Relaxed structures from a DFT study of K on C's site in C (Fd-3m)

They can include metastable forms and reference structures, such as a clean host or a free molecule. Learned potentials proposed many of the starting structures, and made any amorphous part.

A periodic cell (C127K, atomic moments summing to 0.8 μB), relaxed in r2SCAN:
128
Lattice="7.1195 -7.1195 0 7.1195 0 7.1195 0 -7.1195 7.1195" pbc="T T T"
K 7.035 -6.677 0.444
C 4.857 -3.96 1.345
C 3.132 -2.236 1.324
C 1.522 -0.567 1.453
C 6.491 -5.484 1.633
C 7.596 -8.451 2.218
C 3.986 -4.882 2.235
C 2.223 -3.114 2.221
C 5.745 -6.617 2.302
C 6.688 -7.545 3.116
C 8.467 -5.78 3.121
C 3.104 -4.001 3.117
C 1.329 -2.234 3.121
C 4.891 -2.22 3.107
C 3.132 -0.437 3.123
C 4.857 -5.773 3.158
C 6.679 -3.963 3.154
C 7.569 -10.235 4.003
C 9.342 -8.453 4.001
C 5.795 -8.449 4.001
C 4 -6.673 4.013
C 7.573 -6.667 4.008
C 2.223 -4.897 4.003
C 5.778 -4.884 4.025
C 4 -3.115 4.002
C 4.857 -0.457 4.847
C 6.684 -9.344 4.893
C 4.903 -7.564 4.893
C 8.46 -7.562 4.894
C 3.131 -5.794 4.882
C 6.681 -5.781 4.899
C 10.246 -5.786 4.894
C 1.329 -3.997 4.884
C 4.891 -4.01 4.898
C 8.467 -4.006 4.893
C 6.679 -2.267 4.851
C 3.104 -2.229 4.888
C 7.595 -12.019 5.787
C 5.795 -10.236 5.788
C 9.342 -10.235 5.784
C 4.015 -8.454 5.783
C 7.57 -8.454 5.784
C 11.105 -8.467 5.769
C 2.251 -6.668 5.776
C 5.791 -6.674 5.784
C 9.349 -6.674 5.782
C 4.007 -4.899 5.786
C 7.573 -4.895 5.783
C 5.778 -3.137 5.771
C 6.491 -0.747 6.372
C 1.523 -5.663 6.552
C 6.688 -11.121 6.692
C 4.903 -9.344 6.673
C 8.46 -9.343 6.675
C 3.13 -7.567 6.67
C 6.682 -7.564 6.673
C 10.235 -7.568 6.669
C 4.903 -5.786 6.674
C 8.462 -5.785 6.672
C 12.022 -5.798 6.686
C 3.132 -3.994 6.681
C 6.681 -4.011 6.668
C 10.246 -4.008 6.674
C 4.857 -2.27 6.66
C 8.468 -2.234 6.667
C 12.865 -8.533 7.505
C 9.37 -12.007 7.556
C 5.745 -11.936 7.62
C 4 -10.225 7.565
C 7.573 -10.229 7.571
C 11.12 -10.244 7.559
C 2.251 -8.462 7.569
C 5.791 -8.453 7.562
C 9.349 -8.454 7.563
C 4.013 -6.675 7.562
C 7.57 -6.675 7.562
C 11.123 -6.675 7.562
C 5.791 -4.897 7.562
C 9.349 -4.895 7.561
C 7.573 -3.12 7.554
C 12.023 -7.552 8.439
C 8.46 -4.007 8.45
C 6.688 -2.229 8.433
C 8.467 -11.115 8.458
C 6.681 -9.338 8.456
C 10.246 -9.342 8.451
C 4.903 -7.563 8.45
C 8.462 -7.564 8.452
C 3.13 -5.783 8.454
C 6.682 -5.785 8.452
C 10.235 -5.782 8.455
C 4.903 -4.006 8.451
C 9.371 -13.801 9.348
C 11.134 -12.015 9.342
C 9.358 -10.229 9.343
C 12.914 -10.233 9.336
C 4.008 -8.451 9.338
C 7.572 -8.454 9.341
C 11.139 -8.451 9.338
C 5.791 -6.675 9.34
C 9.349 -6.676 9.341
C 7.57 -4.896 9.341
C 7.581 -11.95 9.406
C 5.778 -10.212 9.353
C 10.25 -11.122 10.234
C 8.467 -9.343 10.231
C 12.031 -9.341 10.228
C 6.681 -7.569 10.225
C 10.246 -7.563 10.23
C 4.903 -5.786 10.231
C 8.46 -5.787 10.23
C 6.684 -4.005 10.232
C 11.12 -13.797 11.112
C 9.358 -12.014 11.126
C 12.914 -12.02 11.123
C 7.571 -10.235 11.122
C 11.139 -10.234 11.122
C 5.778 -8.466 11.099
C 9.358 -8.455 11.117
C 7.573 -6.683 11.116
C 12.031 -11.128 12.015
C 10.249 -9.346 12.01
C 8.467 -7.57 12.003
C 6.688 -5.805 12.008
C 12.865 -13.852 12.823
C 7.581 -8.519 12.838
C 11.139 -12.018 12.905
C 9.358 -10.24 12.901

A periodic cell (C127K, charge +2, atomic moments summing to 0.8 μB), relaxed in r2SCAN:
128
Lattice="7.1195 -7.1195 0 7.1195 0 7.1195 0 -7.1195 7.1195" pbc="T T T"
C 4.862 -3.972 1.349
C 3.146 -2.256 1.333
C 6.413 -5.483 1.634
C 1.59 -0.68 1.567
C 7.584 -8.482 2.249
C 3.984 -4.886 2.232
C 2.227 -3.123 2.225
C 5.758 -6.65 2.262
C 6.688 -7.554 3.12
C 4.861 -5.768 3.146
C 8.451 -5.791 3.122
C 3.107 -4.003 3.114
C 1.337 -2.253 3.14
C 4.89 -2.221 3.108
C 3.146 -0.446 3.143
C 6.658 -3.967 3.151
C 7.561 -10.234 4.002
C 5.787 -8.453 4.002
C 9.347 -8.457 4.01
C 4.007 -6.68 4.001
C 7.567 -6.673 4.013
C 2.227 -4.893 3.995
C 5.777 -4.889 4.025
C 4.002 -3.115 4.003
C 6.679 -9.344 4.893
C 4.899 -7.564 4.893
C 8.458 -7.566 4.898
C 3.145 -5.785 4.862
C 6.677 -5.785 4.901
C 10.237 -5.786 4.895
C 1.336 -3.978 4.865
C 4.89 -4.009 4.897
C 8.458 -4.007 4.894
C 6.658 -2.264 4.854
C 3.107 -2.227 4.891
C 4.862 -0.462 4.859
C 7.583 -11.987 5.756
C 5.787 -10.234 5.784
C 9.347 -10.227 5.78
C 4.008 -8.456 5.781
C 7.564 -8.453 5.784
C 11.104 -8.464 5.773
C 2.259 -6.666 5.757
C 5.786 -6.676 5.785
C 9.344 -6.674 5.784
C 4.013 -4.894 5.782
C 7.567 -4.897 5.784
C 5.777 -3.137 5.776
C 1.59 -5.549 6.438
C 6.414 -0.747 6.371
C 6.687 -11.117 6.683
C 4.899 -9.343 6.673
C 8.458 -9.339 6.671
C 3.125 -7.562 6.676
C 6.678 -7.564 6.673
C 10.229 -7.567 6.671
C 4.9 -5.786 6.673
C 8.457 -5.786 6.673
C 12.012 -5.798 6.686
C 3.146 -3.974 6.672
C 6.676 -4.013 6.672
C 10.237 -4.008 6.673
C 4.862 -2.258 6.656
C 8.452 -2.235 6.678
C 12.878 -8.494 7.537
K 7.438 -13.794 7.562
C 5.759 -11.975 7.587
C 9.379 -11.987 7.553
C 4.008 -10.237 7.557
C 7.567 -10.224 7.564
C 11.127 -10.232 7.567
C 2.26 -8.482 7.572
C 5.786 -8.452 7.561
C 9.343 -8.453 7.563
C 4.011 -6.675 7.562
C 7.566 -6.675 7.562
C 11.116 -6.675 7.562
C 5.786 -4.898 7.563
C 9.344 -4.896 7.561
C 7.567 -3.125 7.56
C 8.452 -11.115 8.447
C 12.012 -7.552 8.438
C 3.125 -5.788 8.448
C 6.687 -2.233 8.441
C 6.676 -9.336 8.452
C 10.237 -9.342 8.451
C 4.9 -7.564 8.451
C 8.457 -7.564 8.451
C 6.678 -5.786 8.451
C 10.229 -5.783 8.454
C 4.899 -4.006 8.452
C 8.458 -4.011 8.453
C 11.128 -12.013 9.343
C 5.777 -10.212 9.348
C 9.347 -10.233 9.343
C 12.907 -10.235 9.341
C 4.013 -8.456 9.343
C 7.567 -8.453 9.34
C 11.13 -8.454 9.341
C 5.786 -6.674 9.339
C 9.344 -6.676 9.341
C 7.564 -4.897 9.34
C 9.379 -13.803 9.368
C 7.56 -11.971 9.385
C 10.239 -11.124 10.232
C 8.458 -9.342 10.23
C 12.022 -9.343 10.23
C 6.676 -7.565 10.223
C 10.237 -7.563 10.229
C 4.899 -5.785 10.231
C 8.458 -5.783 10.226
C 6.679 -4.006 10.231
C 11.127 -13.789 11.124
C 9.347 -12.014 11.123
C 12.906 -12.016 11.122
C 7.572 -10.234 11.122
C 11.128 -10.234 11.122
C 5.777 -8.461 11.099
C 9.347 -8.455 11.121
C 7.567 -6.677 11.112
C 12.022 -11.126 12.014
C 10.238 -9.345 12.012
C 8.452 -7.559 12.003
C 6.688 -5.796 12.004
C 12.878 -13.819 12.862
C 11.13 -12.015 12.903
C 9.347 -10.236 12.901
C 7.56 -8.498 12.859

A periodic cell (C127K, charge +2, atomic moments summing to 2.5 μB), relaxed in r2SCAN:
128
Lattice="7.1195 -7.1195 0 7.1195 0 7.1195 0 -7.1195 7.1195" pbc="T T T"
C 4.858 -3.969 1.347
C 3.142 -2.254 1.335
C 6.42 -5.482 1.634
C 1.585 -0.677 1.562
C 3.986 -4.887 2.231
C 2.225 -3.126 2.225
C 7.585 -8.483 2.25
C 5.759 -6.648 2.264
C 6.687 -7.555 3.121
C 4.859 -5.77 3.149
C 8.453 -5.788 3.124
C 3.109 -4.004 3.114
C 1.336 -2.251 3.139
C 4.89 -2.221 3.108
C 3.142 -0.447 3.141
C 6.658 -3.966 3.152
C 7.565 -10.235 4.003
C 5.787 -8.453 4.004
C 9.345 -8.457 4.013
C 4.005 -6.68 4.004
C 7.566 -6.672 4.011
C 2.225 -4.892 3.992
C 5.776 -4.889 4.023
C 4.003 -3.115 4.002
C 6.68 -9.344 4.893
C 4.9 -7.564 4.894
C 8.456 -7.564 4.898
C 3.142 -5.783 4.864
C 6.676 -5.784 4.9
C 10.239 -5.787 4.896
C 1.336 -3.979 4.866
C 4.89 -4.01 4.897
C 8.458 -4.008 4.895
C 6.658 -2.264 4.853
C 3.109 -2.227 4.891
C 4.859 -0.46 4.856
C 7.584 -11.986 5.755
C 5.787 -10.233 5.783
C 9.345 -10.223 5.78
C 4.008 -8.454 5.783
C 7.565 -8.453 5.784
C 11.106 -8.463 5.774
C 2.258 -6.667 5.754
C 5.787 -6.676 5.785
C 9.344 -6.674 5.784
C 4.013 -4.894 5.782
C 7.566 -4.897 5.785
C 5.776 -3.135 5.776
C 1.584 -5.553 6.442
C 6.421 -0.747 6.371
C 6.686 -11.116 6.681
C 4.899 -9.343 6.672
C 8.457 -9.339 6.673
C 3.123 -7.561 6.677
C 6.678 -7.564 6.673
C 10.231 -7.565 6.672
C 4.901 -5.786 6.673
C 8.457 -5.787 6.673
C 12.015 -5.797 6.686
C 3.142 -3.977 6.671
C 6.676 -4.013 6.671
C 10.239 -4.009 6.675
C 4.859 -2.261 6.658
C 8.454 -2.237 6.675
C 12.878 -8.496 7.536
K 7.428 -13.794 7.563
C 5.759 -11.972 7.588
C 9.378 -11.984 7.554
C 4.005 -10.234 7.558
C 7.566 -10.226 7.565
C 11.125 -10.235 7.567
C 2.259 -8.485 7.571
C 5.787 -8.452 7.561
C 9.344 -8.452 7.563
C 4.011 -6.675 7.562
C 7.565 -6.675 7.562
C 11.12 -6.675 7.562
C 5.787 -4.897 7.563
C 9.344 -4.897 7.562
C 7.566 -3.124 7.56
C 8.453 -11.112 8.449
C 10.239 -9.341 8.45
C 12.016 -7.552 8.439
C 3.123 -5.789 8.447
C 6.686 -2.233 8.443
C 6.676 -9.337 8.453
C 4.901 -7.564 8.451
C 8.457 -7.563 8.45
C 6.678 -5.785 8.452
C 10.231 -5.784 8.453
C 4.899 -4.007 8.452
C 8.457 -4.011 8.451
C 11.127 -12.015 9.341
C 5.776 -10.214 9.348
C 9.35 -10.231 9.344
C 12.907 -10.237 9.34
C 4.013 -8.455 9.342
C 7.566 -8.452 9.339
C 11.13 -8.454 9.341
C 5.786 -6.674 9.34
C 9.344 -6.675 9.339
C 7.565 -4.897 9.34
C 9.379 -13.803 9.371
C 7.563 -11.97 9.386
C 10.24 -11.125 10.231
C 8.458 -9.341 10.23
C 12.023 -9.343 10.23
C 6.676 -7.565 10.224
C 10.238 -7.562 10.228
C 4.899 -5.785 10.231
C 8.456 -5.786 10.226
C 6.68 -4.006 10.231
C 11.124 -13.789 11.121
C 9.349 -12.013 11.124
C 12.907 -12.016 11.121
C 7.573 -10.235 11.122
C 11.128 -10.234 11.122
C 5.776 -8.461 11.101
C 9.35 -8.456 11.119
C 7.566 -6.677 11.114
C 12.022 -11.126 12.013
C 10.239 -9.344 12.013
C 8.453 -7.562 12
C 6.687 -5.794 12.004
C 12.878 -13.821 12.861
C 11.131 -12.015 12.903
C 9.349 -10.238 12.9
C 7.563 -8.499 12.858

A periodic cell (C279K, charge -1, atomic moments summing to 1.6 μB), relaxed in r2SCAN:
280
Lattice="0 -7.1195 10.6792 -7.1195 -10.6792 0 10.6792 0 -7.1195" pbc="T T T"
C 9.297 -1.381 -6.719
K 3.865 -10.364 -6.547
C 4.888 -7.559 -5.789
C 6.675 -5.78 -5.786
C 8.452 -4.006 -5.787
C 8.452 -0.435 -5.796
C 2.837 -9.034 -5.509
C 2.178 -10.189 -4.85
C 3.98 -8.398 -4.853
C 5.78 -6.671 -4.897
C 7.564 -4.892 -4.894
C 5.782 -3.113 -4.895
C 9.348 -3.11 -4.899
C 7.566 -1.33 -4.9
C 3.124 -11.11 -4.003
C 1.289 -9.336 -3.96
C 4.887 -9.344 -4.003
C 6.67 -7.563 -4.009
C 3.113 -7.513 -3.958
C 4.893 -5.775 -4.002
C 6.675 -4 -4.005
C 4.893 -2.224 -4.004
C 8.458 -2.219 -4.011
C 6.671 -0.443 -4.004
C 2.228 -12.009 -3.119
C 0.42 -10.229 -3.091
C 4.005 -10.227 -3.111
C 5.779 -8.452 -3.118
C 2.213 -8.438 -3.091
C 0.441 -6.669 -3.112
C 7.561 -6.674 -3.118
C 4 -6.643 -3.089
C 2.224 -4.887 -3.109
C 5.785 -4.889 -3.116
C 4.003 -3.111 -3.113
C 7.567 -3.11 -3.119
C 5.785 -1.335 -3.115
C 3.115 -12.904 -2.224
C -2.223 -11.123 -2.227
C 1.331 -11.121 -2.222
C 4.895 -11.12 -2.223
C -0.459 -9.342 -2.211
C 3.109 -9.337 -2.218
C 1.328 -7.556 -2.212
C 4.888 -7.557 -2.225
C -0.446 -5.783 -2.224
C 3.114 -5.767 -2.21
C 6.672 -5.782 -2.228
C 1.335 -4.005 -2.225
C 4.895 -4 -2.224
C 8.454 -4.002 -2.229
C 3.113 -2.22 -2.223
C 6.677 -2.223 -2.227
C 2.223 -13.793 -1.337
C 0.446 -12.014 -1.334
C 4.004 -12.007 -1.34
C -1.341 -10.232 -1.327
C 2.222 -10.231 -1.332
C 5.782 -10.232 -1.335
C 4 -8.45 -1.334
C 7.557 -8.454 -1.343
C -3.106 -8.45 -1.336
C 0.438 -8.45 -1.327
C -1.334 -6.671 -1.334
C 2.222 -6.667 -1.327
C 5.777 -6.674 -1.342
C 0.446 -4.895 -1.335
C 4.003 -4.887 -1.328
C 7.565 -4.893 -1.339
C 2.225 -3.111 -1.332
C 5.788 -3.113 -1.336
C 4.005 -1.332 -1.332
C 4.891 -12.894 -0.456
C 6.658 -7.563 -0.461
C 8.45 -5.784 -0.453
C 3.114 -14.682 -0.449
C 1.334 -12.904 -0.445
C -4 -11.118 -0.439
C -0.445 -11.123 -0.444
C 3.111 -11.122 -0.446
C -2.225 -9.342 -0.441
C 1.331 -9.341 -0.443
C 4.888 -9.343 -0.447
C -0.447 -7.561 -0.44
C 3.112 -7.561 -0.442
C -3.976 -7.533 -0.436
C -2.217 -5.774 -0.444
C 1.334 -5.782 -0.44
C 4.893 -5.783 -0.445
C -0.444 -4.008 -0.448
C 3.119 -4.004 -0.44
C 6.677 -4.005 -0.447
C 1.332 -2.227 -0.44
C 4.902 -2.227 -0.444
C 0.447 -13.796 0.445
C 4.005 -13.775 0.425
C -1.33 -12.015 0.446
C 2.222 -12.012 0.444
C 5.781 -12.011 0.441
C -3.113 -10.233 0.449
C 0.443 -10.232 0.446
C 4 -10.234 0.443
C -1.336 -8.452 0.448
C 2.222 -8.453 0.446
C 5.775 -8.456 0.438
C -4.875 -8.431 0.414
C -3.097 -6.654 0.443
C 0.444 -6.672 0.448
C 4.004 -6.674 0.445
C 7.538 -6.678 0.416
C -1.33 -4.89 0.444
C 2.227 -4.895 0.448
C 5.79 -4.901 0.445
C 9.347 -4.897 0.444
C 0.449 -3.119 0.442
C 4.032 -3.137 0.449
C 2.277 -1.375 0.47
C 1.338 -14.687 1.335
C -3.957 -12.949 1.335
C -0.442 -12.906 1.334
C 3.112 -12.9 1.33
C -2.218 -11.125 1.338
C 1.332 -11.122 1.333
C 4.888 -11.125 1.332
C -4.003 -9.347 1.332
C -0.445 -9.341 1.336
C 3.112 -9.343 1.334
C 6.66 -9.349 1.327
C -2.223 -7.559 1.336
C 1.334 -7.563 1.336
C 4.891 -7.565 1.333
C 8.407 -7.564 1.284
C -0.445 -5.784 1.337
C 3.116 -5.786 1.336
C 6.673 -5.789 1.328
C 10.238 -5.791 1.33
C 1.339 -4.011 1.339
C 4.908 -4.017 1.333
C -0.435 -2.227 1.322
C -5.48 -11.396 1.607
C 4.035 -15.553 2.203
C -1.329 -13.8 2.224
C 2.225 -13.794 2.225
C -3.09 -12.024 2.235
C 0.445 -12.012 2.223
C 4 -12.014 2.222
C -1.332 -10.232 2.226
C 2.223 -10.233 2.223
C 5.775 -10.239 2.22
C -3.117 -8.454 2.223
C 0.445 -8.453 2.226
C 4.002 -8.456 2.223
C 7.539 -8.465 2.209
C -1.335 -6.674 2.227
C 2.225 -6.676 2.226
C 5.783 -6.677 2.221
C 9.301 -6.7 2.171
C 0.446 -4.897 2.227
C 4.01 -4.902 2.226
C 7.566 -4.899 2.224
C 2.239 -3.138 2.235
C -6.63 -12.058 2.269
C -4.846 -10.257 2.266
C 1.332 -16.468 3.115
C -0.447 -14.683 3.112
C 3.116 -14.681 3.119
C -2.215 -12.908 3.118
C 1.33 -12.898 3.112
C 4.888 -12.904 3.113
C -0.445 -11.122 3.115
C 3.111 -11.123 3.112
C 6.658 -11.137 3.113
C 8.408 -9.39 3.107
C -2.221 -9.342 3.118
C 1.334 -9.343 3.114
C 4.891 -9.346 3.112
C -0.444 -7.562 3.116
C 3.114 -7.565 3.114
C 6.667 -7.568 3.109
C -2.227 -5.784 3.115
C 1.336 -5.786 3.117
C 4.895 -5.788 3.113
C -0.444 -4.007 3.117
C 3.121 -4.017 3.119
C -5.778 -12.946 3.157
C -3.961 -11.121 3.16
C -1.336 -15.575 4.002
C 2.181 -15.522 4.027
C -3.112 -13.797 4.007
C 0.417 -13.768 4.003
C 3.999 -13.792 4.005
C -4.883 -12.021 4.027
C -1.337 -12.009 4.009
C 2.222 -12.01 4.003
C 5.775 -12.019 4.002
C 7.538 -10.258 4
C -3.093 -10.232 4.028
C 0.445 -10.233 4.003
C 4.002 -10.234 4.002
C -1.334 -8.453 4.003
C 2.225 -8.455 4.003
C 5.781 -8.456 4.002
C 0.446 -6.675 4.005
C 4.006 -6.678 4.004
C 7.561 -6.673 3.999
C -1.336 -4.895 4.003
C 2.227 -4.902 4.01
C 0.448 -3.137 4.027
C -0.449 -16.461 4.892
C -2.226 -14.685 4.893
C 1.286 -14.634 4.892
C -4 -12.908 4.904
C -0.459 -12.893 4.891
C 3.11 -12.895 4.896
C -2.218 -11.121 4.904
C 1.333 -11.123 4.892
C 4.892 -11.122 4.894
C -4.007 -9.342 4.895
C -0.445 -9.344 4.893
C 3.115 -9.345 4.892
C 6.669 -9.346 4.892
C -2.228 -7.563 4.891
C 1.336 -7.566 4.893
C 4.894 -7.567 4.893
C -0.446 -5.785 4.893
C 3.116 -5.789 4.895
C 1.335 -4.018 4.906
C -3.113 -15.575 5.781
C 0.421 -15.56 5.792
C -4.893 -13.796 5.787
C -1.343 -13.79 5.785
C 2.213 -13.767 5.794
C -3.113 -12.015 5.79
C 0.439 -12.015 5.779
C 4.003 -12.008 5.785
C -1.333 -10.239 5.783
C 2.225 -10.233 5.781
C 0.445 -8.456 5.78
C 4.004 -8.456 5.783
C -1.337 -6.675 5.779
C 2.225 -6.677 5.784
C 5.787 -6.673 5.778
C 0.446 -4.902 5.789
C -2.216 -16.465 6.665
C -4.005 -14.686 6.672
C -0.456 -14.677 6.678
C -2.229 -12.906 6.676
C 1.329 -12.892 6.679
C -4.008 -11.123 6.673
C -0.445 -11.136 6.662
C 3.114 -11.12 6.676
C -2.231 -9.348 6.662
C 1.335 -9.348 6.668
C -0.448 -7.568 6.665
C 3.118 -7.565 6.671
C 1.335 -5.789 6.674
C -3.096 -17.352 7.545
C 0.445 -10.261 7.538
C -1.346 -8.466 7.538
C -4.892 -15.573 7.555
C -1.339 -15.57 7.567
C -3.118 -13.796 7.566
C -1.338 -12.021 7.56
C -3.12 -10.237 7.559
C 2.223 -8.453 7.564
C 0.443 -6.679 7.562
C -3.976 -16.473 8.426
C -5.795 -14.655 8.423
C -2.231 -11.134 8.447
C -0.444 -9.392 8.405
C -2.225 -14.682 8.456
C -4.009 -12.902 8.452
C 1.33 -7.562 8.451
C -4.874 -17.322 9.323
C -4.895 -13.784 9.34
C -3.119 -12.017 9.341
C -1.344 -10.257 9.33
C 0.423 -8.498 9.291
C -0.724 -7.844 9.924
C -5.6 -16.277 10.049

A periodic cell (C279K, charge +1, atomic moments summing to 1.5 μB), relaxed in r2SCAN:
280
Lattice="0 -7.1195 10.6792 -7.1195 -10.6792 0 10.6792 0 -7.1195" pbc="T T T"
K 3.611 -10.235 -6.675
C 9.306 -1.406 -6.733
C 4.89 -7.542 -5.771
C 6.675 -5.777 -5.782
C 8.451 -4.007 -5.788
C 8.46 -0.428 -5.801
C 2.912 -9.031 -5.471
C 5.787 -6.663 -4.888
C 7.565 -4.891 -4.893
C 5.786 -3.11 -4.895
C 9.346 -3.113 -4.901
C 7.575 -1.329 -4.9
C 2.186 -10.175 -4.823
C 4 -8.366 -4.807
C 3.119 -11.103 -3.994
C 1.288 -9.322 -3.951
C 4.889 -9.33 -3.984
C 6.673 -7.56 -4.002
C 4.895 -5.769 -3.994
C 6.677 -3.997 -4.005
C 4.896 -2.222 -4.005
C 8.46 -2.218 -4.01
C 6.675 -0.44 -4.004
C 3.112 -7.491 -3.932
C 2.225 -12.007 -3.114
C 0.422 -10.228 -3.089
C 4.003 -10.223 -3.102
C 2.212 -8.428 -3.077
C 5.784 -8.447 -3.107
C 0.44 -6.668 -3.107
C 7.563 -6.672 -3.115
C 4.002 -6.631 -3.075
C 2.225 -4.886 -3.105
C 5.788 -4.884 -3.112
C 4.007 -3.111 -3.114
C 7.568 -3.11 -3.117
C 5.787 -1.334 -3.116
C 3.114 -12.903 -2.224
C -2.222 -11.123 -2.226
C 1.331 -11.12 -2.218
C 4.893 -11.12 -2.221
C -0.459 -9.34 -2.209
C 3.108 -9.334 -2.21
C 1.325 -7.551 -2.203
C 4.889 -7.553 -2.215
C -0.45 -5.785 -2.224
C 3.116 -5.761 -2.199
C 6.673 -5.781 -2.225
C 1.334 -4.009 -2.229
C 4.897 -3.998 -2.221
C 8.456 -4.002 -2.227
C 3.116 -2.225 -2.226
C 6.679 -2.222 -2.226
C 2.223 -13.794 -1.335
C 0.446 -12.014 -1.331
C 4.002 -12.01 -1.337
C -1.34 -10.233 -1.327
C 2.22 -10.231 -1.328
C 5.781 -10.233 -1.334
C -3.108 -8.45 -1.337
C 7.557 -8.456 -1.343
C 0.437 -8.449 -1.322
C 4 -8.448 -1.327
C -1.337 -6.673 -1.333
C 2.221 -6.663 -1.319
C 5.78 -6.672 -1.335
C 0.445 -4.898 -1.337
C 4.007 -4.882 -1.321
C 7.566 -4.893 -1.338
C 2.229 -3.12 -1.336
C 5.79 -3.112 -1.334
C 4.007 -1.336 -1.336
C 4.891 -12.899 -0.453
C 6.66 -7.567 -0.457
C 8.451 -5.788 -0.452
C -0.448 -4.014 -0.453
C 1.332 -2.243 -0.456
C 3.114 -14.686 -0.447
C 1.335 -12.905 -0.442
C -3.999 -11.122 -0.444
C -0.446 -11.124 -0.441
C 3.111 -11.123 -0.443
C -2.226 -9.343 -0.441
C 1.331 -9.341 -0.438
C 4.887 -9.344 -0.445
C -0.45 -7.562 -0.438
C 3.111 -7.559 -0.437
C -3.981 -7.534 -0.443
C -2.222 -5.779 -0.445
C 1.332 -5.781 -0.437
C 4.896 -5.783 -0.44
C 3.119 -4.003 -0.438
C 6.678 -4.005 -0.444
C 4.9 -2.225 -0.444
C 0.448 -13.797 0.447
C 4.002 -13.783 0.432
C -1.332 -12.016 0.447
C 2.222 -12.014 0.447
C 5.779 -12.014 0.441
C -3.114 -10.234 0.448
C 0.443 -10.233 0.448
C 3.999 -10.235 0.445
C -1.337 -8.452 0.45
C 2.222 -8.452 0.45
C 5.775 -8.458 0.439
C -4.875 -8.431 0.447
C -3.104 -6.659 0.448
C 4.004 -6.673 0.449
C 7.544 -6.682 0.42
C -1.334 -4.894 0.443
C 2.226 -4.894 0.449
C 5.792 -4.899 0.448
C 9.345 -4.902 0.444
C 0.447 -3.126 0.437
C 4.022 -3.127 0.448
C 2.248 -1.357 0.445
C 0.442 -6.673 0.45
C 1.34 -14.69 1.339
C -3.976 -12.934 1.336
C -0.442 -12.907 1.337
C 3.112 -12.904 1.335
C -2.221 -11.126 1.337
C 1.333 -11.123 1.336
C 4.887 -11.126 1.333
C 6.658 -9.355 1.324
C -4.001 -9.345 1.335
C -0.447 -9.344 1.337
C 3.112 -9.344 1.335
C -2.225 -7.561 1.338
C 1.332 -7.564 1.338
C 4.891 -7.566 1.334
C 8.408 -7.588 1.281
C -0.447 -5.784 1.336
C 3.115 -5.785 1.338
C 6.677 -5.792 1.334
C 10.24 -5.806 1.322
C 1.336 -4.01 1.336
C 4.904 -4.014 1.336
C -0.44 -2.234 1.315
C -5.573 -11.314 1.526
C 4.017 -15.557 2.206
C -1.331 -13.8 2.225
C 2.225 -13.796 2.23
C -6.661 -12.032 2.243
C -3.104 -12.019 2.229
C 0.445 -12.013 2.224
C 4 -12.014 2.224
C -4.874 -10.232 2.248
C -1.335 -10.234 2.226
C 2.223 -10.234 2.225
C 5.774 -10.241 2.22
C -3.116 -8.452 2.227
C 0.444 -8.454 2.225
C 4.002 -8.455 2.224
C 7.539 -8.472 2.206
C -1.336 -6.674 2.227
C 2.224 -6.675 2.226
C 5.783 -6.678 2.223
C 9.307 -6.734 2.153
C 0.444 -4.897 2.225
C 4.008 -4.899 2.226
C 7.576 -4.903 2.229
C 2.23 -3.128 2.229
C 1.341 -16.482 3.13
C -0.443 -14.687 3.117
C 3.119 -14.675 3.135
C -5.784 -12.931 3.142
C -2.22 -12.908 3.116
C 1.331 -12.9 3.116
C 4.889 -12.9 3.116
C -3.98 -11.125 3.144
C -0.447 -11.125 3.113
C 3.113 -11.123 3.114
C 6.659 -11.136 3.111
C 8.407 -9.396 3.092
C -2.225 -9.343 3.116
C 1.333 -9.345 3.113
C 4.891 -9.346 3.111
C -0.446 -7.564 3.114
C 3.114 -7.565 3.113
C 6.668 -7.571 3.109
C -2.227 -5.783 3.115
C 1.334 -5.786 3.115
C 4.895 -5.788 3.114
C -0.445 -4.006 3.114
C 3.116 -4.012 3.117
C -1.336 -15.576 4.003
C -3.115 -13.797 4.003
C 0.424 -13.775 4.007
C 4.003 -13.782 4.015
C -4.892 -12.017 4.016
C -1.34 -12.012 4.004
C 2.222 -12.01 4.004
C 5.778 -12.016 4.005
C 7.542 -10.257 3.998
C -3.106 -10.232 4.016
C 0.444 -10.235 4.001
C 4.004 -10.233 4.003
C -1.336 -8.454 4.001
C 2.224 -8.455 4.001
C 5.782 -8.457 4.002
C 0.444 -6.676 4.002
C 4.005 -6.678 4.003
C 7.56 -6.676 4.003
C -1.336 -4.894 4.002
C 2.225 -4.9 4.006
C 0.444 -3.128 4.016
C 2.187 -15.505 4.062
C -0.449 -16.461 4.896
C -2.227 -14.686 4.893
C 1.29 -14.633 4.917
C -4.005 -12.908 4.898
C -0.459 -12.9 4.889
C 3.11 -12.889 4.904
C -2.225 -11.126 4.895
C 1.333 -11.123 4.891
C 4.894 -11.121 4.895
C -4.008 -9.342 4.896
C -0.447 -9.348 4.887
C 3.115 -9.345 4.89
C 6.674 -9.344 4.89
C -2.229 -7.566 4.889
C 1.334 -7.567 4.89
C 4.895 -7.566 4.892
C -0.447 -5.786 4.891
C 3.115 -5.788 4.892
C 1.333 -4.013 4.899
C -3.115 -15.576 5.78
C 0.42 -15.558 5.801
C -4.897 -13.796 5.783
C -1.345 -13.793 5.784
C 2.215 -13.759 5.809
C -3.117 -12.017 5.784
C 0.438 -12.018 5.775
C 4.005 -12.004 5.791
C -1.337 -10.244 5.774
C 2.227 -10.234 5.778
C 0.445 -8.461 5.774
C 4.007 -8.456 5.78
C -1.338 -6.678 5.777
C 2.226 -6.679 5.779
C 5.787 -6.674 5.781
C 0.444 -4.9 5.784
C -2.22 -16.464 6.668
C -4.006 -14.685 6.668
C -0.459 -14.675 6.684
C -2.233 -12.91 6.672
C 1.327 -12.887 6.685
C -4.011 -11.127 6.67
C -0.448 -11.144 6.653
C 3.114 -11.118 6.678
C -2.234 -9.356 6.654
C 1.335 -9.353 6.661
C -0.449 -7.575 6.658
C 3.118 -7.568 6.666
C 1.335 -5.791 6.667
C -3.101 -17.357 7.548
C 0.443 -10.271 7.525
C -1.346 -8.48 7.526
C -4.892 -15.575 7.551
C -1.341 -15.571 7.568
C -3.12 -13.798 7.564
C -1.341 -12.025 7.555
C -3.122 -10.242 7.554
C 2.229 -8.46 7.554
C 0.446 -6.687 7.551
C -3.978 -16.466 8.423
C -5.786 -14.659 8.426
C -2.236 -11.142 8.441
C -0.449 -9.415 8.382
C 1.332 -7.578 8.432
C -2.226 -14.682 8.456
C -4.01 -12.903 8.45
C -4.873 -17.356 9.32
C -4.896 -13.784 9.341
C -3.122 -12.021 9.339
C -1.347 -10.27 9.318
C 0.441 -8.541 9.256
C -0.648 -7.878 9.92
C -5.574 -16.274 10.044
